Trigonal Sr2PbMgNb2O9 from first principles

This crystal was modelled from Ba3MgNb2O9 (P-3m1) by replacing Ba by Sr, then replacing 33.3% of the Sr by Pb in an ordered pattern.

The DFT code relaxed the cell in PBE, with the DFT code's soft PAW datasets, plane waves to 420 eV, Gaussian smearing of 0.02 eV. That geometry also served for the hybrid HSEsol. A copy was also relaxed with the machine-learned potential MACE-MPA-0.

Computing times, on virtual CPUs of a shared Intel Xeon (Granite Rapids) server
Method | k-points | One run
PBE | 5×5×3 | 21 s on 1 CPU
r2SCAN+rVV10 | 5×5×3 | 52 s on 1 CPU
HSEsol | 3×3×2 | 93 s on 1 CPU
MACE-MPA-0 | n/a | under 1 s on 1 CPU
One run is the wall time to compute the 15-atom cell from scratch, at fixed geometry with those k-points, plus any analysis of its bands, orbitals and charges, which differs between methods.

A machine-learned potential finds that this structure, once disturbed, distorts and gains at least 13 meV per atom. The HSEsol k-mesh misses a band edge, which was reached by a step of 0.13 eV along the PBE bands. Spin-orbit coupling is left out of the properties listed below, though the crystal holds Pb.

The crystal is trigonal (P-3m1). Its primitive cell in extended XYZ format, in Å:
15
Lattice="2.8614 0 4.956 2.8614 0 -4.956 0 7.0083 0" pbc="T T T"
O 2.861 4.694 3.265
O 4.259 4.694 0.845
O 1.464 4.694 0.845
O 4.259 2.314 -0.845
O 1.464 2.314 -0.845
O 2.861 2.314 -3.265
O 1.431 0 2.478
O 1.431 0 -2.478
O 2.861 0 0
Mg 0 3.504 0
Nb 2.861 1.275 -1.652
Nb 2.861 5.734 1.652
Pb 0 0 0
Sr 2.861 4.702 -1.652
Sr 2.861 2.306 1.652

Method | Band gap (eV) | Formation energy (eV/atom) | Volume per atom (Å³) | Bulk modulus (GPa)
PBE | 2.93 | −2.637 | 13.25 | 135
HSEsol | 4.26 | n/a | n/a | n/a
MACE-MPA-0 | n/a | −2.742 | 13.46 | 131

In PBE the gap is indirect; the valence edge is mainly O p; the conduction edge is mainly Nb d.

At 0 K, PBE finds it unstable, with imaginary vibration at the zone centre (down to 70i cm⁻¹).